Relaxed structures: NbWSe2Te2

A uniaxial stress strained NbWSe2Te2 along [1-100]. Positive strain is tensile. The atoms and the rest of the lattice relaxed, so that the only stress is the imposed one.

NbWSe2Te2 (P3m1), +1.2% uniaxial strain along [1-100], relaxed in rev-vdW-DF2 (VASP):
{"group": "Cm", "cell": {"a": 6.115, "b": 3.478, "c": 13.384, "beta": 90.0}, "sites": [["Nb", "2a", 0.0001, 0, 0.2408], ["Se", "2a", 0.001, 0, 0.6261], ["Se", "2a", 0.3324, 0, 0.1193], ["Te", "2a", 0.001, 0, 0.8835], ["Te", "2a", 0.3322, 0, 0.3852], ["W", "2a", 0.3333, 0, 0.7451]]}

NbWSe2Te2 (P3m1), +2.4% uniaxial strain along [1-100], relaxed in rev-vdW-DF2 (VASP):
{"group": "Cm", "cell": {"a": 6.187, "b": 3.469, "c": 13.353, "beta": 90.01}, "sites": [["Nb", "2a", 0.4996, 0.5, 0.2409], ["Se", "2a", 0.0026, 0, 0.6261], ["Se", "2a", 0.3309, 0, 0.1197], ["Te", "2a", 0.0026, 0, 0.8832], ["Te", "2a", 0.3305, 0, 0.3852], ["W", "2a", 0.3339, 0, 0.7449]]}

NbWSe2Te2 (P3m1), +3.6% uniaxial strain along [1-100], relaxed in rev-vdW-DF2 (VASP):
{"group": "Cm", "cell": {"a": 6.26, "b": 3.46, "c": 13.326, "beta": 90.01}, "sites": [["Nb", "2a", 0.4992, 0.5, 0.2409], ["Se", "2a", 0.0041, 0, 0.6262], ["Se", "2a", 0.3294, 0, 0.12], ["Te", "2a", 0.0041, 0, 0.8829], ["Te", "2a", 0.3289, 0, 0.3852], ["W", "2a", 0.3344, 0, 0.7448]]}

NbWSe2Te2 (P3m1), +3.6% uniaxial strain along [1-100], other dimensions held, relaxed in rev-vdW-DF2 (VASP):
{"group": "Cm", "cell": {"a": 6.26, "b": 3.488, "c": 13.415, "beta": 90.0}, "sites": [["Nb", "2a", 0.4995, 0.5, 0.2408], ["Se", "2a", 0.0031, 0, 0.6275], ["Se", "2a", 0.3303, 0, 0.121], ["Te", "2a", 0.0031, 0, 0.8819], ["Te", "2a", 0.3299, 0, 0.3839], ["W", "2a", 0.334, 0, 0.745]]}
